Cubic Eu2HgAl from first principles

This crystal was derived from Eu2HgIn (Fm-3m) by replacing In by Al.

How was it computed?
The geometry is from PBE (VASP, 500 eV cutoff) under symmetry constraints. Values from the machine-learned potential PET-OMat-S and r2SCAN (VASP) follow a separate relaxation.

Computing times, on virtual CPUs of a shared server
Method | k-points | One run
PBE (VASP) | 8×8×8 | 2 min on 4 CPUs
r2SCAN (VASP) | 8×8×8 | 6.2 min on 8 CPUs
PET-OMat-S | n/a | under 1 s on 1 CPU
One run is the wall time to compute the 4-atom cell from scratch, at fixed geometry with those k-points, plus any analysis of its bands, orbitals and charges, which differs between methods.

The density of states is a broadened average over interpolated bands, and can be 20% or more from the value at the Fermi level itself. The orbitals' densities at the program's own Fermi level add up to more than the PBE density of states. Two such values in three are over 10% too low, and some by half. PBE: Without U the 4f levels lie too near the Fermi level. r2SCAN: Without U the 4f levels lie too near the Fermi level. The Fermi velocity is from interpolated bands, which at times puts it 10 to 20% too low. Bulk Eu2HgAl was computed with parallel spins. At its relaxed geometry under PBE, the lower of two antiparallel starts ends within 15 meV per magnetic atom, so the true order is left open.

Where are the atoms?
The crystal is cubic (Fm-3m). Its primitive cell in extended XYZ format, in Å:
4
Lattice="0 3.8433 3.8433 3.8433 0 3.8433 3.8433 3.8433 0" pbc="T T T"
Al 0 0 0
Eu 1.922 1.922 1.922
Eu 5.765 5.765 5.765
Hg 3.843 3.843 3.843

What does the calculation predict?
Property | PBE | PET-OMat-S | r2SCAN
Formation energy (eV/atom) | −0.397 | −0.392 | −0.433
Spin moment per atom (μB) | 3.47 | n/a | 3.49
Volume per atom (Å³) | 28.38 | 28.60 | 28.10
Bulk modulus (GPa) | n/a | 34 | n/a
Density of states at E_F (states/eV per atom) | 1.61 | n/a | 1.48
Mean Fermi velocity (10⁵ m/s) | 2.1 | n/a | 2.3

It has no band gap in PBE, and the states at the Fermi level are mainly Eu f. Local-orbital LDA in the program PySCF disagrees on the density of states at E_F, giving 0.71 states/eV per atom.

What is known of its stability?
At 0 K, PET-OMat-S finds no imaginary vibration in a supercell of 32 atoms.